Y2RuMnO6 (Fm-3m)

Y2RuMnO6 was built from La2TiVO6 (Fm-3m; itself made from LaTiO3 by substitution) by replacing V by Mn, then replacing Ti by Ru, then replacing La by Y.

How was it computed?
The geometry is from LDA (our DFT code, 420 eV cutoff) under symmetry constraints. Single-point runs followed with PBE+U (VASP; U = 4 eV on Mn d, U = 6 eV on Gd f). Values from the machine-learned potential CHGNet 0.3.0 follow a separate relaxation.

Computing times, on virtual CPUs of a shared Intel Xeon (Granite Rapids) server
Method | k-points | One run
LDA (our DFT code) | 7×7×7 | 39 s on 1 CPU
PBE+U (VASP) | 7×7×7 | not given
CHGNet 0.3.0 | n/a | under 1 s on 1 CPU
One run is the wall time to compute the 10-atom cell from scratch, at fixed geometry with those k-points, plus any analysis of its bands, orbitals and charges, which differs between methods.

A machine-learned potential finds that this structure, once disturbed, distorts and gains at least 351 meV per atom. LDA often misses the gap of magnetic compounds like this one. The formation energy's elemental references include antiferromagnetic fcc Mn. The density of states is a broadened average over interpolated bands, and can be 20% or more from the value at the Fermi level itself. Bulk Y2RuMnO6 was computed with parallel spins. At its relaxed geometry under LDA, one antiparallel start ends about 20 meV per magnetic atom higher, and no other order was tried.

Where are the atoms?
Cubic, Fm-3m (No. 225), with a = 7.535 Å
O 24e (0, 0, 0.257)
Ru 4a (0, 0, 0)
Mn 4b (0, 0, 1/2)
Y 8c (1/4, 1/4, 1/4)

What is known of its stability?
At 0 K, LDA finds it unstable, with imaginary vibration at the zone centre (down to 331i cm⁻¹).

What does the calculation predict?
Method | Formation energy (eV/atom) | Spin moment per atom (μB) | Volume per atom (Å³) | Density of states at E_F (states/eV per atom)
LDA | −2.403 | 0.39 | 10.69 | 0.30
PBE+U | n/a | 0.46 | n/a | 0.39
CHGNet 0.3.0 | n/a | n/a | 11.88 | n/a

It has no band gap in LDA, and the states at the Fermi level are mainly Ru d and Mn d. With 9×9×9 k-points in place of 7×7×7, LDA gives a density of states at E_F of 0.33 states/eV per atom.